Crystal record: ScB6As7 (R3)

This crystal was modelled from AlB6N7 (R3; itself made from BN by substitution) by replacing N by As, then replacing Al by Sc.

VASP relaxed the cell in r2SCAN, with PBE PAW potentials (B, Sc_sv, As), a 520 eV cutoff, Gaussian smearing of 0.02 eV. That geometry also served for G0W0@HSE06 (VASP). A copy was also relaxed with PBEsol (VASP).

Computing times, on virtual CPUs of a shared Intel Xeon server
Method | k-points | One run
r2SCAN (VASP) | 4×4×4 | 3.1 min on 1 CPU
PBEsol (VASP) | 4×4×4 | 79 s on 1 CPU
HSE06 (VASP) | 3×3×3 | 2.5 min on 12 CPUs
G0W0@HSE06 (VASP) | 3×3×3 | 31 min on 16 CPUs
evGW@r2SCAN (VASP) | 2×2×2 | 15 min on 16 CPUs
One run is the wall time to compute the 14-atom cell from scratch, at fixed geometry with those k-points, plus any analysis of its bands, orbitals and charges, which differs between methods. Semilocal runs correct the energies, forces and stresses of HSE06 (VASP) for a coarse k-mesh, and a single run's time leaves them out.

The G0W0@HSE06 k-mesh misses a band edge, which was reached by a step of 0.25 eV along the r2SCAN bands.

data_ScB6As7
_symmetry_space_group_name_H-M 'R3'
_symmetry_Int_Tables_number 146
_cell_length_a 9.223
_cell_length_b 9.223
_cell_length_c 8.8
_cell_angle_alpha 90
_cell_angle_beta 90
_cell_angle_gamma 120
loop_
_atom_site_label
_atom_site_fract_x
_atom_site_fract_y
_atom_site_fract_z
B1 0.4252 0.2866 0.0273
B2 0.1399 0.4283 0.055
As1 0 0 0.3429
As2 0.3937 0.2733 0.2648
As3 0.1384 0.4246 0.2956
Sc1 0 0 0.0558

At 0 K, PBEsol finds no imaginary vibration at the zone centre.

Property | Method and value
Band gap (eV) | r2SCAN gives 1.28, G0W0@HSE06 gives 1.89, PBEsol gives 0.90
Formation energy (eV/atom) | r2SCAN gives −0.019, PBEsol gives 0.068
Volume per atom (Å³) | r2SCAN gives 15.43, PBEsol gives 15.23
Mean static permittivity | PBEsol gives 14.0

In r2SCAN the gap is indirect; the valence edge is mainly As p, B p and Sc d. evGW@r2SCAN tends to overestimate gaps. The self-consistent evGW@r2SCAN in the program VASP gives a band gap of 1.94 eV. The tight-binding model GFN1-xTB disagrees on the volume per atom, giving 13.38 Å³.